Relaxed structures: GaAl3As4

One point defect at a time was put into GaAl3As4: Al vacancy (site 3 of 6); As vacancy (site 7 of 8); O interstitial. The perfect cell has 32 atoms. Its lattice was held, and the atoms relaxed.

GaAl3As4 (Pm), relaxed in PBE (VASP):
{"group": "Pm", "cell": {"a": 7.024, "b": 4.059, "c": 13.454, "beta": 100.06}, "sites": [["Al", "1a", 0.5, 0, 0.4999], ["Al", "1a", 0.7497, 0, 0.25], ["Al", "1b", 0.0001, 0.5, 0.4996], ["Al", "1b", 0.2501, 0.5, 0.25], ["Al", "1b", 0.4999, 0.5, 0.0003], ["Al", "1b", 0.7499, 0.5, 0.7499], ["As", "1a", 0.0627, 0, 0.1883], ["As", "1a", 0.3137, 0, 0.9379], ["As", "1a", 0.5637, 0, 0.6873], ["As", "1a", 0.8126, 0, 0.4375], ["As", "1b", 0.0613, 0.5, 0.6869], ["As", "1b", 0.3127, 0.5, 0.4375], ["As", "1b", 0.5624, 0.5, 0.1877], ["As", "1b", 0.8112, 0.5, 0.9371], ["Ga", "1a", 0.2501, 0, 0.75], ["Ga", "1a", 0, 0, 0.0001]]}

A neutral Al vacancy (site 3 of 6) in GaAl3As4 (Pm), 32-atom cell, spin-polarized, relaxed in PBE (VASP):
31
Lattice="-7.0244 4.0588 0.0026 -7.0244 -4.0588 0.0026 4.678 0 13.2457" pbc="T T T"
Al -3.515 -2.029 0.043
Ga -7.021 -0.004 0.047
Ga 0.003 0.004 0.045
Al -3.512 2.029 0.015
As -3.516 -2.029 2.515
As -7.017 -0.019 2.522
As 0.007 0.019 2.519
As -3.515 2.029 2.498
Al -9.373 -0.005 3.339
Al -2.349 0.005 3.336
Al -5.854 2.029 3.33
As -5.856 -2.029 5.662
As -9.37 -0.006 5.816
As -2.346 0.006 5.814
As -5.851 2.029 5.809
Al -4.708 -4.023 6.581
Al -8.154 -2.029 6.585
Al -4.708 -0.036 6.581
Al -8.197 2.029 6.614
As -1.181 -2.029 9.099
As -4.688 -0.012 9.091
As 2.336 0.012 9.088
As -1.167 2.029 9.088
Al -3.516 -2.029 9.934
Ga -7.03 0.001 9.94
Ga -0.005 -0.001 9.937
Al -3.518 2.029 9.904
As -3.521 -2.029 12.421
As -7.022 0.001 12.436
As 0.002 -0.001 12.433
As -3.521 2.029 12.401

A neutral As vacancy (site 7 of 8) in GaAl3As4 (Pm), 32-atom cell, relaxed in PBE (VASP):
31
Lattice="-7.0244 4.0588 0.0026 -7.0244 -4.0588 0.0026 4.678 0 13.2457" pbc="T T T"
Al -3.518 -2.041 0.049
Ga -7.087 0 0.048
Ga -0.017 0 0.004
Al -3.518 2.041 0.049
As -0.024 0 2.494
As -3.55 -2.055 2.554
As -7.235 0 2.592
As -3.55 2.055 2.554
Al -5.918 -1.979 3.284
Al -2.378 0 3.283
Al -5.918 1.979 3.284
Al -9.561 0 3.736
As -5.809 -2.037 5.758
As -2.338 0 5.773
As -5.809 2.037 5.758
Al -11.444 0 6.342
Al -8.117 -2.069 6.614
Al -4.687 0 6.616
Al -8.117 2.069 6.614
As 2.431 0 8.924
As -1.158 -2.038 9.083
As -4.653 0 9.096
As -1.158 2.038 9.083
Al -3.507 -2.049 9.909
Ga -6.994 0 9.942
Ga 0.077 0 9.897
Al -3.507 2.049 9.909
As -3.545 -2.038 12.401
As -7.029 0 12.438
As -3.545 2.038 12.401
As -0.013 0 12.476

A neutral O interstitial in GaAl3As4 (Pm), 32-atom cell, relaxed in PBE (VASP):
33
Lattice="-7.0244 4.0588 0.0026 -7.0244 -4.0588 0.0026 4.678 0 13.2457" pbc="T T T"
Al -10.474 2.025 0.037
Ga -6.881 0.082 0.079
Ga -6.884 3.964 0.066
Al -3.505 2.027 0.185
As -3.491 -2.03 2.509
As 0.009 -0.006 2.543
As -7.012 0.011 2.556
As -3.579 2.03 2.641
Al -5.834 -2.03 3.329
Al -2.341 0.002 3.35
Al -9.365 -0.001 3.355
Al -5.907 2.035 3.408
As -5.848 -2.03 5.797
As -9.364 0.001 5.83
As -2.339 -0.001 5.824
As -5.926 2.034 5.829
Al -8.184 -2.03 6.63
Al -4.705 0.035 6.562
Al -4.703 4.027 6.573
Al -1.205 -2.029 6.701
As 2.344 -0.065 9.008
As -4.684 0.065 8.998
As -1.137 2.028 9.107
As -1.193 -2.03 9.18
Al -3.611 -2.026 9.696
Ga -6.982 -0.008 9.938
Ga 0.041 0.005 9.938
Al -3.478 2.025 9.9
O -4.151 -2.001 11.335
As -6.91 -0.024 12.443
As 0.115 0.017 12.442
As -3.469 2.02 12.397
As -3.437 -2.033 12.989
